Relaxed structures: CoPt3Ge4

Biaxial strain was applied to CoPt3Ge4 in the (010) plane. Positive strain is tensile. Indices refer to the conventional cell of the ordered crystal (Pm). The atoms and the rest of the lattice relaxed, so that the only stress is the imposed one.

CoPt3Ge4 (Pm), -1.6% biaxial strain in the (010) plane, relaxed in PBE (VASP):
{"group": "Pm", "cell": {"a": 5.518, "b": 3.756, "c": 6.06, "beta": 90.17}, "sites": [["Co", "1b", 0.4973, 0.5, 0.6978], ["Ge", "1a", 0.2047, 0, 0.6068], ["Ge", "1a", 0.6725, 0, 0.8926], ["Ge", "1b", 0.3266, 0.5, 0.0787], ["Ge", "1b", 0.8073, 0.5, 0.4179], ["Pt", "1a", 0.5007, 0, 0.3135], ["Pt", "1a", 0.997, 0, 0.1905], ["Pt", "1b", 0.9941, 0.5, 0.8022]]}

CoPt3Ge4 (Pm), -0.8% biaxial strain in the (010) plane, relaxed in PBE (VASP):
{"group": "Pm", "cell": {"a": 5.563, "b": 3.719, "c": 6.109, "beta": 90.17}, "sites": [["Co", "1b", 0.4983, 0.5, 0.6977], ["Ge", "1a", 0.2057, 0, 0.6045], ["Ge", "1a", 0.6732, 0, 0.8949], ["Ge", "1b", 0.3255, 0.5, 0.0767], ["Ge", "1b", 0.8068, 0.5, 0.4202], ["Pt", "1a", 0.4999, 0, 0.3134], ["Pt", "1a", 0.9958, 0, 0.1905], ["Pt", "1b", 0.9949, 0.5, 0.802]]}

CoPt3Ge4 (Pm), +0.8% biaxial strain in the (010) plane, relaxed in PBE (VASP):
{"group": "Pm", "cell": {"a": 5.653, "b": 3.647, "c": 6.207, "beta": 90.17}, "sites": [["Co", "1b", 0.5002, 0.5, 0.6977], ["Ge", "1a", 0.208, 0, 0.6004], ["Ge", "1a", 0.6746, 0, 0.8991], ["Ge", "1b", 0.3231, 0.5, 0.0731], ["Ge", "1b", 0.8059, 0.5, 0.4245], ["Pt", "1a", 0.4983, 0, 0.3131], ["Pt", "1a", 0.9935, 0, 0.1908], ["Pt", "1b", 0.9965, 0.5, 0.8014]]}

CoPt3Ge4 (Pm), +1.6% biaxial strain in the (010) plane, relaxed in PBE (VASP):
{"group": "Pm", "cell": {"a": 5.698, "b": 3.609, "c": 6.257, "beta": 90.17}, "sites": [["Co", "1b", 0.5012, 0.5, 0.6977], ["Ge", "1a", 0.2092, 0, 0.5984], ["Ge", "1a", 0.6753, 0, 0.9011], ["Ge", "1b", 0.3219, 0.5, 0.0713], ["Ge", "1b", 0.8055, 0.5, 0.4265], ["Pt", "1a", 0.4975, 0, 0.3129], ["Pt", "1a", 0.9923, 0, 0.1909], ["Pt", "1b", 0.9973, 0.5, 0.801]]}

CoPt3Ge4 (Pm), +1.6% biaxial strain in the (010) plane, other dimensions held, relaxed in PBE (VASP):
{"group": "Pm", "cell": {"a": 5.698, "b": 3.683, "c": 6.257, "beta": 90.17}, "sites": [["Co", "1b", 0.5024, 0.5, 0.6991], ["Ge", "1a", 0.2102, 0, 0.6016], ["Ge", "1a", 0.6769, 0, 0.8988], ["Ge", "1b", 0.3211, 0.5, 0.0741], ["Ge", "1b", 0.8042, 0.5, 0.4236], ["Pt", "1a", 0.4959, 0, 0.3124], ["Pt", "1a", 0.9908, 0, 0.191], ["Pt", "1b", 0.9986, 0.5, 0.7995]]}
